Relaxed structures: MgGaAlO4

In MgGaAlO4, one Mg atom in 4 was replaced by Cu or Zn. All runs used one cell of 28 atoms, in which the atoms and the lattice relaxed.

Cu substituting for Mg in MgGaAlO4 (Imma), 1 in 4, spin-polarized, relaxed in PBEsol (VASP):
28
Lattice="0 5.7781 0 5.8656 0 0 0 0 -8.2333" pbc="T T T"
Al 2.933 2.9 -8.226
O 1.648 4.334 -8.172
O 4.217 4.334 -8.172
Al 2.933 5.767 -8.226
Cu 0 1.445 -7.233
O 2.933 3.006 -6.314
O 2.933 5.661 -6.314
Ga 1.472 4.334 -6.182
Ga 4.393 4.334 -6.182
O 0 3.007 -6.044
O 0 5.661 -6.044
Mg 2.933 1.445 -5.155
O 1.288 4.334 -4.182
O 4.577 4.334 -4.182
Al 0 0.003 -4.114
O 1.292 1.445 -4.054
O 4.574 1.445 -4.054
Al 0 2.886 -4.114
Mg 2.933 4.334 -3.095
O 0 0.109 -2.196
O 0 2.78 -2.196
Ga 1.463 1.445 -2.058
Ga 4.402 1.445 -2.058
O 2.933 0.112 -1.913
O 2.933 2.777 -1.913
Mg 0 4.334 -1
O 1.657 1.445 -0.054
O 4.209 1.445 -0.054

Zn substituting for Mg in MgGaAlO4 (Imma), 1 in 4, relaxed in PBEsol (VASP):
28
Lattice="0 5.7793 0 5.8559 0 0 0 0 -8.2518" pbc="T T T"
Al 2.928 2.897 -8.248
O 1.641 4.334 -8.187
O 4.215 4.334 -8.187
Al 2.928 5.772 -8.248
Zn 0 1.445 -7.233
O 2.928 3.002 -6.333
O 2.928 5.667 -6.333
Ga 1.468 4.334 -6.193
Ga 4.388 4.334 -6.193
O 0 3.002 -6.047
O 0 5.667 -6.047
Mg 2.928 1.445 -5.162
O 1.289 4.334 -4.194
O 4.567 4.334 -4.194
Al 0 0.002 -4.123
O 1.291 1.445 -4.061
O 4.565 1.445 -4.061
Al 0 2.887 -4.123
Mg 2.928 4.334 -3.099
O 0 0.108 -2.206
O 0 2.782 -2.206
Ga 1.461 1.445 -2.064
Ga 4.394 1.445 -2.064
O 2.928 0.111 -1.915
O 2.928 2.778 -1.915
Mg 0 4.334 -1.013
O 1.642 1.445 -0.064
O 4.214 1.445 -0.064
